Relaxed structures: MgZn2O3

A uniaxial stress strained MgZn2O3 along [010]. Positive strain is tensile. Indices refer to the conventional cell of the ordered crystal (Cmc21). On the hexagonal axes of the simpler crystal in which Mg and Zn aren't told apart, [010] is of the type <10-10>. The atoms and the rest of the lattice relaxed, so that the only stress is the imposed one.

MgZn2O3 (Cmc21), -1.6% uniaxial strain along [010], relaxed in PBE (VASP):
{"group": "Cmc2_1", "cell": {"a": 3.319, "b": 16.766, "c": 5.288}, "sites": [["Mg", "4a", 0, 0.2229, 0.5035], ["O", "4a", 0, 0.1112, 0.3808], ["O", "4a", 0, 0.2251, 0.8805], ["O", "4a", 0, 0.4427, 0.3785], ["Zn", "4a", 0, 0.1119, 0.0004], ["Zn", "4a", 0, 0.4444, 0.9974]]}

MgZn2O3 (Cmc21), -0.8% uniaxial strain along [010], relaxed in PBE (VASP):
{"group": "Cmc2_1", "cell": {"a": 3.308, "b": 16.902, "c": 5.276}, "sites": [["Mg", "4a", 0, 0.2227, 0.503], ["O", "4a", 0, 0.1116, 0.3813], ["O", "4a", 0, 0.2247, 0.8811], ["O", "4a", 0, 0.4432, 0.3791], ["Zn", "4a", 0, 0.1121, 0.9997], ["Zn", "4a", 0, 0.4446, 0.9968]]}

MgZn2O3 (Cmc21), +0.8% uniaxial strain along [010], relaxed in PBE (VASP):
{"group": "Cmc2_1", "cell": {"a": 3.287, "b": 17.175, "c": 5.252}, "sites": [["Mg", "4a", 0, 0.2224, 0.998], ["O", "4a", 0, 0.1124, 0.1176], ["O", "4a", 0, 0.2239, 0.6179], ["O", "4a", 0, 0.444, 0.1198], ["Zn", "4a", 0, 0.1125, 0.5015], ["Zn", "4a", 0, 0.445, 0.5043]]}

MgZn2O3 (Cmc21), +1.6% uniaxial strain along [010], relaxed in PBE (VASP):
{"group": "Cmc2_1", "cell": {"a": 3.277, "b": 17.311, "c": 5.24}, "sites": [["Mg", "4a", 0, 0.2222, 0.5015], ["O", "4a", 0, 0.1127, 0.3829], ["O", "4a", 0, 0.2235, 0.8827], ["O", "4a", 0, 0.4444, 0.3808], ["Zn", "4a", 0, 0.1126, 0.9978], ["Zn", "4a", 0, 0.4452, 0.9952]]}

MgZn2O3 (Cmc21), +1.6% uniaxial strain along [010], other dimensions held, relaxed in PBE (VASP):
{"group": "Cmc2_1", "cell": {"a": 3.297, "b": 17.311, "c": 5.264}, "sites": [["Mg", "4a", 0, 0.2223, 0.9983], ["O", "4a", 0, 0.1125, 0.1174], ["O", "4a", 0, 0.2237, 0.6174], ["O", "4a", 0, 0.4442, 0.1195], ["Zn", "4a", 0, 0.1125, 0.5019], ["Zn", "4a", 0, 0.445, 0.5046]]}
